Relaxed structures: LaYInAl

In LaYInAl, a fraction x of the In atoms was replaced by Mg. Every composition used one cell of 12 atoms with 3 of these sites, and the atoms and the lattice relaxed.

LaYInAl (Imm2), relaxed in r2SCAN:
{"group": "Imm2", "cell": {"a": 5.349, "b": 5.35, "c": 7.612}, "sites": [["Al", "2b", 0, 0.5, 0.2504], ["In", "2b", 0, 0.5, 0.7497], ["La", "2a", 0, 0, 0], ["Y", "2a", 0, 0, 0.5]]}

LaYInAl (Imm2), relaxed in PBEsol:
{"group": "Imm2", "cell": {"a": 5.278, "b": 5.278, "c": 7.504}, "sites": [["Al", "2b", 0, 0.5, 0.2503], ["In", "2b", 0, 0.5, 0.7497], ["La", "2a", 0, 0, 0], ["Y", "2a", 0, 0, 0.5]]}

LaYInAl (Imm2), relaxed in r2SCAN+SOC:
{"group": "Imm2", "cell": {"a": 5.348, "b": 5.35, "c": 7.611}, "sites": [["Al", "2b", 0, 0.5, 0.2504], ["In", "2b", 0, 0.5, 0.7497], ["La", "2a", 0, 0, 0], ["Y", "2a", 0, 0, 0.5]]}

LaYInAl (Imm2), relaxed in HSE06:
{"group": "Imm2", "cell": {"a": 5.34, "b": 5.341, "c": 7.603}, "sites": [["Al", "2b", 0, 0.5, 0.2495], ["In", "2b", 0, 0.5, 0.7504], ["La", "2a", 0, 0, 0], ["Y", "2a", 0, 0, 0.5001]]}

La3Y3MgIn2Al3 (Imm2), relaxed in PBEsol:
{"group": "Imm2", "cell": {"a": 5.29, "b": 15.878, "c": 7.464}, "sites": [["Al", "2b", 0, 0.5, 0.2506], ["Al", "4d", 0, 0.1618, 0.2496], ["In", "4d", 0, 0.1662, 0.7505], ["La", "2a", 0, 0, 0.0002], ["La", "4d", 0, 0.3329, 0.9998], ["Mg", "2b", 0, 0.5, 0.749], ["Y", "2a", 0, 0, 0.5038], ["Y", "4d", 0, 0.3316, 0.4984]]}

La3Y3MgIn2Al3 (Imm2), relaxed in r2SCAN+SOC:
{"group": "Imm2", "cell": {"a": 5.359, "b": 16.096, "c": 7.564}, "sites": [["Al", "2b", 0, 0.5, 0.2508], ["Al", "4d", 0, 0.1609, 0.2496], ["In", "4d", 0, 0.1664, 0.7505], ["La", "2a", 0, 0, 0.0001], ["La", "4d", 0, 0.3327, 0.9997], ["Mg", "2b", 0, 0.5, 0.7488], ["Y", "2a", 0, 0, 0.5049], ["Y", "4d", 0, 0.3313, 0.4978]]}

La3Y3MgIn2Al3 (Imm2), relaxed in HSE06:
{"group": "Imm2", "cell": {"a": 5.352, "b": 16.073, "c": 7.549}, "sites": [["Al", "2b", 0, 0.5, 0.7496], ["Al", "4d", 0, 0.1612, 0.7503], ["In", "4d", 0, 0.1661, 0.2496], ["La", "2a", 0, 0, 0.9992], ["La", "4d", 0, 0.3327, 0.0006], ["Mg", "2b", 0, 0.5, 0.2508], ["Y", "2a", 0, 0, 0.4959], ["Y", "4d", 0, 0.3316, 0.5018]]}

La3Y3Mg2InAl3 (Imm2), relaxed in PBEsol:
{"group": "Imm2", "cell": {"a": 5.289, "b": 15.872, "c": 7.457}, "sites": [["Al", "2a", 0, 0, 0.2491], ["Al", "4d", 0, 0.3286, 0.2504], ["In", "2a", 0, 0, 0.751], ["La", "2b", 0, 0.5, 0], ["La", "4d", 0, 0.1664, 0], ["Mg", "4d", 0, 0.3328, 0.7493], ["Y", "2b", 0, 0.5, 0.4962], ["Y", "4d", 0, 0.1651, 0.5021]]}

LaYMgAl (Imm2), relaxed in r2SCAN:
{"group": "Imm2", "cell": {"a": 5.349, "b": 5.35, "c": 7.574}, "sites": [["Al", "2b", 0, 0.5, 0.2501], ["La", "2a", 0, 0, 0.9999], ["Mg", "2b", 0, 0.5, 0.75], ["Y", "2a", 0, 0, 0.5]]}

LaYMgAl (started in Imm2), relaxed in PBEsol:
{"group": "I-4m2", "cell": {"a": 5.279, "c": 7.469}, "sites": [["Al", "2d", 0, 0.5, 0.75], ["La", "2a", 0, 0, 0], ["Mg", "2c", 0, 0.5, 0.25], ["Y", "2b", 0, 0, 0.5]]}

LaYMgAl (Imm2), relaxed in r2SCAN+SOC:
{"group": "Imm2", "cell": {"a": 5.348, "b": 5.349, "c": 7.573}, "sites": [["Al", "2b", 0, 0.5, 0.2501], ["La", "2a", 0, 0, 0.9999], ["Mg", "2b", 0, 0.5, 0.75], ["Y", "2a", 0, 0, 0.5]]}
